Relaxed structures: In3GaAl4N8

The amount of P in In3GaAl4N8 was varied, by putting it in place of one N atom (next to 6 Al) in cells of 64 and 16 atoms. In each cell the atoms and the lattice relaxed.

In3GaAl4N8 (R-3m), relaxed in r2SCAN:
{"group": "R-3m", "cell": {"a": 3.036, "c": 60.235}, "sites": [["Al", "6c", 0, 0, 0.1274], ["Al", "6c", 0, 0, 0.2443], ["Ga", "3b", 0, 0, 0.5], ["In", "3a", 0, 0, 0], ["In", "6c", 0, 0, 0.3799], ["N", "6c", 0, 0, 0.0707], ["N", "6c", 0, 0, 0.1871], ["N", "6c", 0, 0, 0.31], ["N", "6c", 0, 0, 0.4416]]}

In3GaAl4N8 (R-3m), relaxed in PBEsol:
{"group": "R-3m", "cell": {"a": 3.036, "c": 60.235}, "sites": [["Al", "6c", 0, 0, 0.1274], ["Al", "6c", 0, 0, 0.2444], ["Ga", "3b", 0, 0, 0.5], ["In", "3a", 0, 0, 0], ["In", "6c", 0, 0, 0.3799], ["N", "6c", 0, 0, 0.0707], ["N", "6c", 0, 0, 0.1871], ["N", "6c", 0, 0, 0.31], ["N", "6c", 0, 0, 0.4416]]}

In3GaAl4N8 (R-3m), relaxed in r2SCAN+D3(BJ)-ATM:
{"group": "R-3m", "cell": {"a": 3.028, "c": 60.096}, "sites": [["Al", "6c", 0, 0, 0.1274], ["Al", "6c", 0, 0, 0.2443], ["Ga", "3b", 0, 0, 0.5], ["In", "3a", 0, 0, 0], ["In", "6c", 0, 0, 0.3799], ["N", "6c", 0, 0, 0.0707], ["N", "6c", 0, 0, 0.1871], ["N", "6c", 0, 0, 0.31], ["N", "6c", 0, 0, 0.4416]]}

In3GaAl4N8 (R-3m), relaxed in HSE06:
{"group": "R-3m", "cell": {"a": 3.029, "c": 60.032}, "sites": [["Al", "6c", 0, 0, 0.1274], ["Al", "6c", 0, 0, 0.2444], ["Ga", "3b", 0, 0, 0.5], ["In", "3a", 0, 0, 0], ["In", "6c", 0, 0, 0.3799], ["N", "6c", 0, 0, 0.0705], ["N", "6c", 0, 0, 0.1871], ["N", "6c", 0, 0, 0.31], ["N", "6c", 0, 0, 0.4415]]}

P substituting for N (next to 6 Al) in In3GaAl4N8 (R-3m), 3.12% P, relaxed in r2SCAN:
64
Lattice="-3.0756 5.3262 -0.0007 -3.0777 -5.3275 -0.0013 0.0073 3.5523 20.2099" pbc="T T T"
N -3.076 3.552 1.3
N -3.077 -1.777 1.365
N -4.617 0.889 1.364
N -1.537 0.89 1.366
In -4.632 -0.893 2.718
In -1.526 -0.899 2.719
In -3.073 1.793 2.718
In -3.078 -3.551 2.797
N -3.079 0.002 4.201
N -4.582 2.671 4.174
N -1.562 2.688 4.176
N -3.087 5.293 4.175
Al -3.108 -1.652 5.296
Al -1.628 0.8 5.293
Al -4.494 0.856 5.294
Al -3.076 3.552 5.284
N -4.578 -0.891 6.492
N -1.567 -0.853 6.489
N -3.103 1.752 6.495
P -3.081 -3.555 6.623
Al -4.586 2.981 7.744
Al -3.066 -0.002 7.763
Al -1.827 2.528 7.752
Al -2.796 5.15 7.757
N -3.077 3.557 8.797
N -2.904 -1.687 8.991
N -4.612 0.698 8.993
N -1.696 0.991 8.991
Ga -3.075 -3.552 10.06
Ga -4.526 -0.909 10.194
Ga -1.542 -0.822 10.189
Ga -3.126 1.716 10.193
N -4.553 2.604 11.367
N -1.497 2.74 11.369
N -3.147 5.318 11.367
N -3.069 0.001 11.468
Al -3.084 -1.774 12.529
Al -4.599 0.903 12.529
Al -1.522 0.873 12.528
Al -3.066 3.552 12.501
N -3.042 1.787 13.685
N -4.61 4.414 13.684
N -1.55 4.458 13.686
N -3.066 7.104 13.658
Al -3.068 0.002 14.832
Al -4.601 2.678 14.829
Al -1.542 2.663 14.83
Al -3.058 5.319 14.83
N -3.075 -1.774 15.934
N -4.603 0.896 15.934
N -1.525 0.885 15.934
N -3.067 3.554 15.943
In -3.068 1.779 17.374
In -4.605 4.44 17.374
In -1.53 4.441 17.375
In -3.067 7.105 17.374
N -3.069 0.002 18.774
N -4.605 2.667 18.767
N -1.533 2.667 18.768
N -3.067 5.326 18.768
In -3.07 -1.769 20.158
In -4.604 0.887 20.158
In -1.535 0.888 20.159
In -3.069 3.553 20.165

P substituting for N (next to 6 Al) in In3GaAl4N8 (R-3m), 3.12% P, relaxed in PBEsol:
64
Lattice="-3.0697 5.3174 -0.0002 -3.0696 -5.3174 0.0004 -0.0008 3.5438 20.1996" pbc="T T T"
N -3.068 3.546 1.289
N -3.068 -1.772 1.372
N -4.604 0.888 1.372
N -1.532 0.888 1.372
In -4.622 -0.895 2.722
In -1.515 -0.897 2.722
In -3.066 1.795 2.722
In -3.068 -3.544 2.803
N -3.068 0.001 4.217
N -4.571 2.676 4.181
N -1.562 2.679 4.18
N -3.07 5.283 4.181
Al -3.085 -1.651 5.292
Al -4.49 0.841 5.292
Al -1.629 0.812 5.292
Al -3.067 3.546 5.313
N -4.584 -0.899 6.521
N -1.529 -0.861 6.523
N -3.09 1.764 6.522
P -3.068 -3.543 6.58
Al -3.069 0.001 7.747
Al -1.741 2.613 7.767
Al -4.539 2.862 7.767
Al -2.926 5.162 7.765
N -3.067 3.546 8.844
N -2.96 -1.708 8.96
N -4.603 0.761 8.96
N -1.643 0.949 8.96
Ga -3.069 -3.545 10.063
Ga -4.552 -0.887 10.178
Ga -1.562 -0.839 10.18
Ga -3.096 1.726 10.179
N -3.068 0.001 11.445
N -4.57 2.621 11.36
N -1.517 2.708 11.36
N -3.118 5.308 11.36
Al -3.076 -1.776 12.515
Al -4.604 0.895 12.515
Al -1.527 0.883 12.515
Al -3.069 3.545 12.497
N -3.053 1.781 13.671
N -4.605 4.413 13.671
N -1.549 4.442 13.671
N -3.069 7.09 13.651
Al -3.069 0 14.819
Al -4.598 2.667 14.82
Al -1.544 2.66 14.821
Al -3.065 5.309 14.821
N -3.073 -1.773 15.92
N -4.602 0.891 15.92
N -1.531 0.883 15.92
N -3.069 3.545 15.926
In -3.069 1.774 17.363
In -4.602 4.43 17.363
In -1.535 4.431 17.363
In -3.069 7.09 17.364
N -3.069 0 18.768
N -4.6 2.662 18.756
N -1.538 2.66 18.756
N -3.068 5.313 18.756
In -3.069 -1.767 20.15
In -4.599 0.884 20.15
In -1.538 0.884 20.149
In -3.069 3.545 20.159

P substituting for N (next to 6 Al) in In3GaAl4N8 (R-3m), 3.12% P, relaxed in r2SCAN+D3(BJ)-ATM:
64
Lattice="-3.0646 5.3079 -0.0001 -3.0648 -5.308 -0.0001 0.0005 3.5386 20.1563" pbc="T T T"
N -3.063 3.54 1.298
N -3.063 -1.77 1.366
N -4.597 0.886 1.366
N -1.53 0.887 1.366
In -4.613 -0.891 2.717
In -1.516 -0.895 2.717
In -3.06 1.789 2.717
In -3.063 -3.538 2.796
N -3.063 0.001 4.204
N -4.562 2.667 4.169
N -1.558 2.678 4.169
N -3.069 5.274 4.169
Al -3.089 -1.648 5.286
Al -4.478 0.847 5.286
Al -1.622 0.803 5.286
Al -3.063 3.539 5.288
N -4.568 -0.894 6.496
N -1.535 -0.855 6.496
N -3.087 1.753 6.497
P -3.064 -3.538 6.584
Al -3.063 0 7.743
Al -1.778 2.561 7.74
Al -4.552 2.916 7.739
Al -2.857 5.142 7.74
N -3.063 3.54 8.803
N -2.927 -1.693 8.954
N -4.597 0.731 8.954
N -1.664 0.965 8.954
Ga -3.063 -3.537 10.037
Ga -4.534 -0.894 10.16
Ga -1.552 -0.826 10.16
Ga -3.103 1.722 10.16
N -4.555 2.609 11.336
N -1.509 2.712 11.336
N -3.122 5.299 11.336
N -3.063 0.001 11.425
Al -3.073 -1.77 12.489
Al -4.592 0.896 12.489
Al -1.523 0.879 12.489
Al -3.063 3.539 12.469
N -3.044 1.779 13.643
N -4.597 4.404 13.643
N -1.547 4.437 13.643
N -3.062 7.079 13.62
Al -3.062 0.002 14.786
Al -4.59 2.665 14.786
Al -1.541 2.655 14.786
Al -3.057 5.3 14.786
N -3.068 -1.769 15.888
N -4.593 0.891 15.888
N -1.527 0.882 15.888
N -3.063 3.54 15.895
In -3.062 1.772 17.325
In -4.594 4.424 17.325
In -1.531 4.424 17.325
In -3.063 7.079 17.325
N -3.063 0.001 18.725
N -4.592 2.657 18.717
N -1.533 2.656 18.717
N -3.062 5.306 18.717
In -3.063 -1.764 20.107
In -4.591 0.883 20.107
In -1.534 0.883 20.107
In -3.063 3.54 20.114

P substituting for N (next to 6 Al) in In3GaAl4N8 (R-3m), 3.12% P, relaxed in HSE06:
64
Lattice="-3.0662 5.3105 -0.0003 -3.0668 -5.3109 -0.0004 0.0026 3.5406 20.1409" pbc="T T T"
N -3.065 3.541 1.294
N -3.065 -1.771 1.361
N -4.6 0.886 1.361
N -1.531 0.887 1.362
In -4.616 -0.891 2.709
In -1.517 -0.896 2.709
In -3.063 1.79 2.709
In -3.066 -3.54 2.789
N -3.066 0.001 4.187
N -4.565 2.667 4.155
N -1.558 2.679 4.156
N -3.072 5.277 4.155
Al -3.09 -1.647 5.276
Al -4.48 0.847 5.275
Al -1.626 0.803 5.275
Al -3.065 3.542 5.274
N -4.568 -0.896 6.481
N -1.542 -0.852 6.479
N -3.091 1.751 6.481
P -3.066 -3.541 6.583
Al -3.062 0.001 7.736
Al -1.793 2.551 7.729
Al -4.559 2.936 7.727
Al -2.837 5.14 7.732
N -3.065 3.543 8.787
N -2.917 -1.69 8.952
N -4.601 0.719 8.953
N -1.673 0.975 8.952
Ga -3.065 -3.538 10.026
Ga -4.53 -0.896 10.158
Ga -1.55 -0.822 10.154
Ga -3.108 1.72 10.156
N -4.553 2.604 11.328
N -1.504 2.719 11.327
N -3.129 5.3 11.327
N -3.063 0.001 11.422
Al -3.074 -1.772 12.484
Al -4.591 0.898 12.485
Al -1.521 0.876 12.484
Al -3.062 3.541 12.463
N -3.041 1.78 13.639
N -4.599 4.404 13.639
N -1.548 4.44 13.639
N -3.062 7.082 13.614
Al -3.062 0.001 14.78
Al -4.59 2.667 14.78
Al -1.54 2.656 14.78
Al -3.056 5.302 14.78
N -3.068 -1.77 15.886
N -4.594 0.892 15.886
N -1.525 0.882 15.886
N -3.062 3.542 15.894
In -3.062 1.773 17.315
In -4.595 4.426 17.315
In -1.53 4.426 17.315
In -3.062 7.082 17.315
N -3.063 0.001 18.712
N -4.593 2.658 18.704
N -1.532 2.658 18.705
N -3.062 5.309 18.705
In -3.063 -1.765 20.09
In -4.592 0.884 20.09
In -1.533 0.884 20.091
In -3.063 3.542 20.097

P substituting for N (next to 6 Al) in In3GaAl4N8 (R-3m), 12.5% P, relaxed in r2SCAN:
16
Lattice="1.5519 2.688 0 -1.5519 2.688 0 0 -1.792 21.0096" pbc="T T T"
N 0 3.584 1.225
In 0 1.792 2.587
N 0 0 4.125
Al 0 3.584 5.135
P 0 1.792 6.817
Al 0 0 8.484
N 0 3.584 9.538
Ga 0 1.792 10.841
N 0 0 12.013
Al 0 3.584 13.195
N 0 1.792 14.297
Al 0 0 15.501
N 0 3.584 16.561
In 0 1.792 18.036
N 0 0 19.414
In 0 3.584 20.814

P substituting for N (next to 6 Al) in In3GaAl4N8 (R-3m), 12.5% P, relaxed in PBEsol:
16
Lattice="1.5486 2.6822 0 -1.5486 2.6822 0 0 -1.7882 21.1616" pbc="T T T"
N 0 3.576 1.213
In 0 1.788 2.566
N 0 0 4.163
Al 0 3.576 5.122
P 0 1.788 6.875
Al 0 0 8.604
N 0 3.576 9.62
Ga 0 1.788 10.961
N 0 0 12.115
Al 0 3.576 13.316
N 0 1.788 14.402
Al 0 0 15.623
N 0 3.576 16.665
In 0 1.788 18.157
N 0 0 19.535
In 0 3.576 20.938

P substituting for N (next to 6 Al) in In3GaAl4N8 (R-3m), 12.5% P, relaxed in r2SCAN+D3(BJ)-ATM:
16
Lattice="1.5477 2.6807 0 -1.5477 2.6807 0 0 -1.7872 20.9436" pbc="T T T"
N 0 3.574 1.223
In 0 1.787 2.584
N 0 0 4.112
Al 0 3.574 5.124
P 0 1.787 6.795
Al 0 0 8.454
N 0 3.574 9.509
Ga 0 1.787 10.803
N 0 0 11.975
Al 0 3.574 13.15
N 0 1.787 14.252
Al 0 0 15.449
N 0 3.574 16.509
In 0 1.787 17.977
N 0 0 19.354
In 0 3.574 20.75
